Relaxed structures: NbWTe4

One point defect at a time was put into NbWTe4: W vacancy; Nb-on-W antisite; H interstitial. The perfect cell has 24 atoms. Its lattice was held, and the atoms relaxed.

A neutral Nb-on-W antisite in NbWTe4 (P-6m2), 24-atom cell, relaxed in rev-vdW-DF2 (VASP):
{"group": "P-6m2", "cell": {"a": 7.202, "c": 13.898}, "sites": [["Nb", "1a", 0, 0, 0], ["Nb", "1f", "2/3", "1/3", 0.5], ["Nb", "3k", 0.1662, 0.3325, 0.5], ["Te", "2g", 0, 0, 0.3653], ["Te", "2i", "2/3", "1/3", 0.1263], ["Te", "6n", 0.0001, 0.5, 0.3657], ["Te", "6n", 0.1683, 0.3366, 0.1315], ["W", "3j", 0.0067, 0.5033, 0]]}

A neutral H interstitial in NbWTe4 (P-6m2), 24-atom cell, relaxed in rev-vdW-DF2 (VASP):
{"group": "P-6m2", "cell": {"a": 7.202, "c": 13.898}, "sites": [["H", "1b", 0, 0, 0.5], ["Nb", "1d", "1/3", "2/3", 0.5], ["Nb", "3k", 0.3157, 0.1578, 0.5], ["Te", "2h", "1/3", "2/3", 0.1285], ["Te", "2i", "2/3", "1/3", 0.3714], ["Te", "6n", 0.1688, 0.3376, 0.3628], ["Te", "6n", 0.3336, 0.1668, 0.1294], ["W", "1e", "2/3", "1/3", 0], ["W", "3j", 0.1661, 0.3323, 0]]}
